Relaxed structures: WSTe

One point defect at a time was put into WSTe: S vacancy (site 3 of 4); Te-on-S antisite (site 4 of 4). The perfect cell has 24 atoms. Its lattice was held, and the atoms relaxed.

WSTe (started in Cm), relaxed in optB88-vdW (CP2K):
24
Lattice="-1.1745 3.401 5.7368 1.1745 3.401 -5.7368 -14.077 -1.7005 -0.102" pbc="T T T"
W -2.404 3.402 -4.585
S -11.52 1.7 -3.524
Te -4.619 3.402 -2.987
Te -8.212 1.7 -2.846
Te -0.955 3.402 -2.234
W -3.015 1.701 -1.583
W -3.015 5.102 -1.583
W -10.492 1.699 -1.269
S -12.188 -0.001 -0.68
S -12.188 3.4 -0.68
S -9.192 -0.001 -0.059
Te -5.34 1.702 -0.12
S -9.192 3.4 -0.059
Te -5.34 5.103 -0.12
S -1.939 1.702 0.568
S -1.939 5.103 0.568
W -3.578 3.402 1.152
W -11.062 -0.001 1.497
W -11.062 3.4 1.497
S -12.695 1.7 2.213
Te -5.794 3.402 2.75
Te -9.386 1.7 2.891
Te -2.13 3.402 3.503
W -11.666 1.699 4.467

A neutral S vacancy (site 3 of 4) in WSTe (Cm), 24-atom cell, relaxed in r2SCAN+rVV10 (our DFT code):
23
Lattice="-1.1696 3.345 5.6498 1.1696 3.345 -5.6498 -13.9548 -1.6725 -0.0875" pbc="T T T"
W -2.404 3.252 -4.557
S -11.404 1.672 -3.49
Te -4.538 3.383 -2.913
Te -8.123 1.673 -2.811
Te -0.991 3.349 -2.174
W -2.995 1.673 -1.542
W -3.044 5.018 -1.375
W -10.375 1.672 -1.27
S -12.063 0 -0.692
S -12.059 3.345 -0.692
S -9.084 0.001 -0.067
Te -5.258 1.672 -0.059
S -9.083 3.344 -0.068
Te -5.425 5.017 -0.099
S -1.969 1.672 0.585
W -3.574 3.438 1.093
W -10.944 -0.001 1.464
W -10.943 3.346 1.464
S -12.573 1.673 2.159
Te -5.707 3.307 2.737
Te -9.295 1.672 2.834
Te -2.161 3.341 3.476
W -11.543 1.673 4.38

A neutral S vacancy (site 3 of 4) in WSTe (Cm), 24-atom cell, relaxed in rVV10 (our DFT code):
23
Lattice="-1.1831 3.3978 5.7347 1.1831 3.3978 -5.7347 -13.9696 -1.6989 -0.0584" pbc="T T T"
W -2.382 3.29 -4.629
S -11.434 1.698 -3.52
Te -4.544 3.434 -2.942
Te -8.102 1.699 -2.834
Te -0.949 3.403 -2.2
W -2.98 1.699 -1.546
W -3.036 5.097 -1.359
W -10.392 1.698 -1.268
S -12.102 -0.001 -0.682
S -12.098 3.398 -0.682
Te -5.286 1.699 -0.05
S -9.082 3.397 -0.05
Te -5.482 5.097 -0.09
S -9.083 0.001 -0.05
S -1.941 1.699 0.61
W -3.565 3.505 1.106
W -10.969 -0.001 1.504
W -10.968 3.399 1.504
S -12.617 1.699 2.213
Te -5.727 3.361 2.792
Te -9.288 1.699 2.894
Te -2.132 3.393 3.534
W -11.573 1.7 4.466

A neutral S vacancy (site 3 of 4) in WSTe (Cm), 24-atom cell, relaxed in optB88-vdW (CP2K):
23
Lattice="-1.1745 3.401 5.7368 1.1745 3.401 -5.7368 -14.077 -1.7005 -0.102" pbc="T T T"
W -2.414 3.294 -4.647
S -11.508 1.7 -3.56
Te -8.196 1.7 -2.883
Te -4.556 3.441 -2.936
Te -0.985 3.406 -2.207
W -3.009 1.702 -1.54
W -10.478 1.699 -1.307
W -3.063 5.103 -1.337
S -12.176 -0.001 -0.719
S -12.172 3.401 -0.719
S -9.179 0 -0.097
Te -5.311 1.701 -0.052
S -9.179 3.4 -0.097
Te -5.517 5.102 -0.089
S -1.981 1.701 0.603
W -3.589 3.51 1.09
W -11.05 -0.002 1.459
W -11.049 3.401 1.459
S -12.682 1.7 2.176
Te -9.373 1.699 2.848
Te -5.731 3.364 2.801
Te -2.16 3.398 3.53
W -11.651 1.701 4.429

A neutral Te-on-S antisite (site 4 of 4) in WSTe (Cm), 24-atom cell, relaxed in r2SCAN+rVV10 (our DFT code):
24
Lattice="-1.1696 3.345 5.6498 1.1696 3.345 -5.6498 -13.9548 -1.6725 -0.0875" pbc="T T T"
W -2.426 3.349 -4.593
S -11.345 1.676 -3.367
Te -4.624 3.346 -3.034
Te -8.058 1.682 -2.7
Te -1.005 3.332 -2.29
W -3.029 5.018 -1.656
W -3.042 1.672 -1.649
W -10.313 1.634 -1.172
S -12.009 0 -0.578
Te -12.37 3.345 -0.626
Te -5.326 1.673 -0.198
Te -5.316 5.017 -0.201
S -9.09 3.345 0.039
S -9.015 0 0.061
S -1.956 1.673 0.479
S -1.965 5.017 0.479
W -3.596 3.341 1.057
W -10.886 0 1.58
W -10.893 3.345 1.634
S -12.514 1.669 2.282
Te -5.795 3.344 2.616
Te -9.228 1.663 2.95
Te -2.174 3.358 3.359
W -11.483 1.711 4.478

A neutral Te-on-S antisite (site 4 of 4) in WSTe (Cm), 24-atom cell, relaxed in rVV10 (our DFT code):
24
Lattice="-1.1831 3.3978 5.7347 1.1831 3.3978 -5.7347 -13.9696 -1.6989 -0.0584" pbc="T T T"
W -2.407 3.403 -4.669
S -11.375 1.703 -3.382
Te -4.639 3.399 -3.082
Te -8.04 1.71 -2.711
Te -0.963 3.381 -2.331
W -3.034 1.699 -1.671
W -3.02 5.098 -1.681
W -10.329 1.658 -1.155
S -12.05 0 -0.554
Te -12.419 3.397 -0.595
Te -5.358 1.699 -0.2
Te -5.346 5.097 -0.204
S -9.013 0 0.094
S -9.091 3.398 0.072
S -1.926 1.699 0.483
S -1.938 5.097 0.482
W -3.59 3.393 1.066
W -10.913 0 1.633
W -10.917 3.397 1.693
S -12.559 1.695 2.352
Te -5.825 3.397 2.652
Te -9.224 1.687 3.024
Te -2.146 3.415 3.404
W -11.513 1.739 4.579

A neutral Te-on-S antisite (site 4 of 4) in WSTe (Cm), 24-atom cell, relaxed in optB88-vdW (CP2K):
24
Lattice="-1.1745 3.401 5.7368 1.1745 3.401 -5.7368 -14.077 -1.7005 -0.102" pbc="T T T"
W -2.433 3.407 -4.697
S -11.451 1.703 -3.403
Te -4.648 3.403 -3.095
Te -8.137 1.709 -2.739
Te -0.994 3.388 -2.356
W -3.054 1.701 -1.686
W -3.042 5.104 -1.695
W -10.42 1.655 -1.178
S -12.126 -0.001 -0.572
Te -12.506 3.4 -0.616
Te -5.372 1.702 -0.219
Te -5.361 5.103 -0.222
S -9.197 3.4 0.042
S -9.112 -0.002 0.064
S -1.963 1.702 0.458
S -1.974 5.103 0.457
W -3.608 3.398 1.04
W -10.995 -0.001 1.607
W -11.004 3.4 1.671
S -12.626 1.695 2.334
Te -5.825 3.402 2.641
Te -9.312 1.689 2.998
Te -2.168 3.417 3.381
W -11.595 1.743 4.559
